Relaxed structures: Ca2MgZn3

In Ca2MgZn3, one Mg atom in 6 was replaced by Cu, Ag or Cd. All runs used one cell of 36 atoms, in which the atoms and the lattice relaxed.

Ca2MgZn3 (P63/mmc), relaxed in r2SCAN:
{"group": "P6_3/mmc", "cell": {"a": 5.725, "c": 9.106}, "sites": [["Ca", "4f", "1/3", "2/3", 0.0645], ["Mg", "2a", 0, 0, 0], ["Zn", "6h", 0.1744, 0.3488, 0.75]]}

Ca2MgZn3 (P63/mmc), relaxed in PBEsol:
{"group": "P6_3/mmc", "cell": {"a": 5.669, "c": 9.049}, "sites": [["Ca", "4f", "1/3", "2/3", 0.565], ["Mg", "2a", 0, 0, 0], ["Zn", "6h", 0.1743, 0.3487, 0.25]]}

Ca2MgZn3 (P63/mmc), relaxed in HSE06:
{"group": "P6_3/mmc", "cell": {"a": 5.816, "c": 9.244}, "sites": [["Ca", "4f", "1/3", "2/3", 0.0637], ["Mg", "2a", 0, 0, 0], ["Zn", "6h", 0.1736, 0.3471, 0.75]]}

Ca2MgZn3 (P63/mmc), relaxed in HSEsol:
{"group": "P6_3/mmc", "cell": {"a": 5.732, "c": 9.146}, "sites": [["Ca", "4f", "1/3", "2/3", 0.5644], ["Mg", "2a", 0, 0, 0], ["Zn", "6h", 0.1738, 0.3475, 0.25]]}

Cu substituting for Mg in Ca2MgZn3 (P63/mmc), 1 in 6, relaxed in r2SCAN:
{"group": "P-31m", "cell": {"a": 9.838, "c": 9.057}, "sites": [["Ca", "6k", 0, 0.3275, 0.0627], ["Ca", "6k", 0, 0.3333, 0.4358], ["Cu", "1a", 0, 0, 0], ["Mg", "1b", 0, 0, 0.5], ["Mg", "2c", "1/3", "2/3", 0], ["Mg", "2d", "1/3", "2/3", 0.5], ["Zn", "6k", 0, 0.1627, 0.7601], ["Zn", "12l", 0.1575, 0.4899, 0.7504]]}

Cu substituting for Mg in Ca2MgZn3 (P63/mmc), 1 in 6, relaxed in PBEsol:
{"group": "P-31m", "cell": {"a": 9.746, "c": 8.994}, "sites": [["Ca", "6k", 0, 0.3275, 0.063], ["Ca", "6k", 0, 0.3333, 0.4353], ["Cu", "1a", 0, 0, 0], ["Mg", "1b", 0, 0, 0.5], ["Mg", "2c", "1/3", "2/3", 0], ["Mg", "2d", "1/3", "2/3", 0.5], ["Zn", "6k", 0, 0.1634, 0.7606], ["Zn", "12l", 0.1579, 0.4899, 0.7503]]}

Cu substituting for Mg in Ca2MgZn3 (P63/mmc), 1 in 6, relaxed in HSE06:
{"group": "P-31m", "cell": {"a": 9.996, "c": 9.21}, "sites": [["Ca", "6k", 0, 0.3285, 0.0625], ["Ca", "6k", 0, 0.3333, 0.4363], ["Cu", "1a", 0, 0, 0], ["Mg", "1b", 0, 0, 0.5], ["Mg", "2c", "1/3", "2/3", 0], ["Mg", "2d", "1/3", "2/3", 0.5], ["Zn", "6k", 0, 0.1634, 0.7594], ["Zn", "12l", 0.1588, 0.4908, 0.7504]]}

Cu substituting for Mg in Ca2MgZn3 (P63/mmc), 1 in 6, relaxed in HSEsol:
{"group": "P-31m", "cell": {"a": 9.851, "c": 9.102}, "sites": [["Ca", "6k", 0, 0.3281, 0.0627], ["Ca", "6k", 0, "1/3", 0.4356], ["Cu", "1a", 0, 0, 0], ["Mg", "1b", 0, 0, 0.5], ["Mg", "2c", "1/3", "2/3", 0], ["Mg", "2d", "1/3", "2/3", 0.5], ["Zn", "6k", 0, 0.1631, 0.7602], ["Zn", "12l", 0.1584, 0.4905, 0.7504]]}

Ag substituting for Mg in Ca2MgZn3 (P63/mmc), 1 in 6, relaxed in r2SCAN:
{"group": "P-31m", "cell": {"a": 9.854, "c": 9.111}, "sites": [["Ag", "1a", 0, 0, 0], ["Ca", "6k", 0, 0.3291, 0.0639], ["Ca", "6k", 0, 0.3335, 0.436], ["Mg", "1b", 0, 0, 0.5], ["Mg", "2c", "1/3", "2/3", 0], ["Mg", "2d", "1/3", "2/3", 0.5], ["Zn", "6k", 0, 0.1681, 0.7527], ["Zn", "12l", 0.1584, 0.491, 0.7505]]}

Ag substituting for Mg in Ca2MgZn3 (P63/mmc), 1 in 6, relaxed in PBEsol:
{"group": "P-31m", "cell": {"a": 9.76, "c": 9.043}, "sites": [["Ag", "1a", 0, 0, 0], ["Ca", "6k", 0, 0.3289, 0.0643], ["Ca", "6k", 0, 0.3334, 0.4357], ["Mg", "1b", 0, 0, 0.5], ["Mg", "2c", "1/3", "2/3", 0], ["Mg", "2d", "1/3", "2/3", 0.5], ["Zn", "6k", 0, 0.1683, 0.7534], ["Zn", "12l", 0.1586, 0.4911, 0.7504]]}

Ag substituting for Mg in Ca2MgZn3 (P63/mmc), 1 in 6, relaxed in HSE06:
{"group": "P-31m", "cell": {"a": 10.01, "c": 9.255}, "sites": [["Ag", "1a", 0, 0, 0], ["Ca", "6k", 0, 0.3296, 0.0633], ["Ca", "6k", 0, 0.3334, 0.4366], ["Mg", "1b", 0, 0, 0.5], ["Mg", "2c", "1/3", "2/3", 0], ["Mg", "2d", "1/3", "2/3", 0.5], ["Zn", "6k", 0, 0.1678, 0.7529], ["Zn", "12l", 0.1594, 0.4918, 0.7504]]}

Ag substituting for Mg in Ca2MgZn3 (P63/mmc), 1 in 6, relaxed in HSEsol:
{"group": "P-31m", "cell": {"a": 9.865, "c": 9.146}, "sites": [["Ag", "1a", 0, 0, 0], ["Ca", "6k", 0, 0.3292, 0.0638], ["Ca", "6k", 0, 0.3334, 0.4361], ["Mg", "1b", 0, 0, 0.5], ["Mg", "2c", "1/3", "2/3", 0], ["Mg", "2d", "1/3", "2/3", 0.5], ["Zn", "6k", 0, 0.1675, 0.7539], ["Zn", "12l", 0.1591, 0.4916, 0.7504]]}

Cd substituting for Mg in Ca2MgZn3 (P63/mmc), 1 in 6, relaxed in r2SCAN:
{"group": "P-31m", "cell": {"a": 9.892, "c": 9.105}, "sites": [["Ca", "6k", 0, 0.3309, 0.0647], ["Ca", "6k", 0, 0.3336, 0.4366], ["Cd", "1a", 0, 0, 0], ["Mg", "1b", 0, 0, 0.5], ["Mg", "2c", "1/3", "2/3", 0], ["Mg", "2d", "1/3", "2/3", 0.5], ["Zn", "6k", 0, 0.1735, 0.7494], ["Zn", "12l", 0.1592, 0.4922, 0.7502]]}

Cd substituting for Mg in Ca2MgZn3 (P63/mmc), 1 in 6, relaxed in PBEsol:
{"group": "P-31m", "cell": {"a": 9.797, "c": 9.039}, "sites": [["Ca", "6k", 0, 0.3308, 0.0651], ["Ca", "6k", 0, 0.3335, 0.4363], ["Cd", "1a", 0, 0, 0], ["Mg", "1b", 0, 0, 0.5], ["Mg", "2c", "1/3", "2/3", 0], ["Mg", "2d", "1/3", "2/3", 0.5], ["Zn", "6k", 0, 0.1732, 0.7499], ["Zn", "12l", 0.1591, 0.4922, 0.7502]]}

Cd substituting for Mg in Ca2MgZn3 (P63/mmc), 1 in 6, relaxed in HSE06:
{"group": "P-31m", "cell": {"a": 10.047, "c": 9.244}, "sites": [["Ca", "6k", 0, 0.3311, 0.064], ["Ca", "6k", 0, 0.3336, 0.4373], ["Cd", "1a", 0, 0, 0], ["Mg", "1b", 0, 0, 0.5], ["Mg", "2c", "1/3", "2/3", 0], ["Mg", "2d", "1/3", "2/3", 0.5], ["Zn", "6k", 0, 0.1728, 0.7495], ["Zn", "12l", 0.1601, 0.493, 0.7502]]}

Cd substituting for Mg in Ca2MgZn3 (P63/mmc), 1 in 6, relaxed in HSEsol:
{"group": "P-31m", "cell": {"a": 9.902, "c": 9.135}, "sites": [["Ca", "6k", 0, 0.3308, 0.0645], ["Ca", "6k", 0, 0.3335, 0.4369], ["Cd", "1a", 0, 0, 0], ["Mg", "1b", 0, 0, 0.5], ["Mg", "2c", "1/3", "2/3", 0], ["Mg", "2d", "1/3", "2/3", 0.5], ["Zn", "6k", 0, 0.1724, 0.7505], ["Zn", "12l", 0.1598, 0.4927, 0.7501]]}
